Relaxed structures: Zr4AsSe5

In Zr4AsSe5, a fraction x of the Se atoms was replaced by S. Every composition used one cell of 10 atoms with 5 of these sites, and the atoms and the lattice relaxed.

Zr4AsSe3S2 (C2/m), relaxed in PBEsol:
{"group": "C2/m", "cell": {"a": 15.923, "b": 3.724, "c": 7.629, "beta": 103.13}, "sites": [["As", "2a", 0, 0, 0], ["S", "4i", 0.1663, 0.5, 0.8323], ["Se", "2c", 0, 0, 0.5], ["Se", "4i", 0.1723, 0.5, 0.3323], ["Zr", "4i", 0.0009, 0.5, 0.2419], ["Zr", "4i", 0.1714, 0, 0.0767]]}

Zr4AsSe2S3 (C2/m), relaxed in PBEsol:
{"group": "C2/m", "cell": {"a": 15.945, "b": 3.668, "c": 7.444, "beta": 102.67}, "sites": [["As", "2a", 0, 0, 0], ["S", "2c", 0, 0, 0.5], ["S", "4i", 0.1671, 0.5, 0.8251], ["Se", "4i", 0.1708, 0.5, 0.341], ["Zr", "4i", 0.0001, 0.5, 0.263], ["Zr", "4i", 0.1706, 0, 0.0766]]}

Zr4AsSeS4 (Cm), relaxed in PBEsol:
{"group": "Cm", "cell": {"a": 15.884, "b": 3.658, "c": 7.42, "beta": 102.54}, "sites": [["As", "2a", 0.4997, 0.5, 0.9996], ["S", "2a", 0.0025, 0, 0.5011], ["S", "2a", 0.1662, 0.5, 0.3244], ["S", "2a", 0.1669, 0.5, 0.8287], ["S", "2a", 0.3339, 0, 0.1786], ["Se", "2a", 0.3284, 0, 0.6581], ["Zr", "2a", 0.0031, 0.5, 0.2638], ["Zr", "2a", 0.1708, 0, 0.0848], ["Zr", "2a", 0.3288, 0.5, 0.924], ["Zr", "2a", 0.4996, 0, 0.737]]}

Zr4AsS5 (C2/m), relaxed in PBEsol:
{"group": "C2/m", "cell": {"a": 15.832, "b": 3.649, "c": 7.402, "beta": 102.2}, "sites": [["As", "2a", 0, 0, 0], ["S", "2c", 0, 0, 0.5], ["S", "4i", 0.1663, 0.5, 0.8247], ["S", "4i", 0.1663, 0.5, 0.3238], ["Zr", "4i", 0.0028, 0.5, 0.2635], ["Zr", "4i", 0.1712, 0, 0.0834]]}
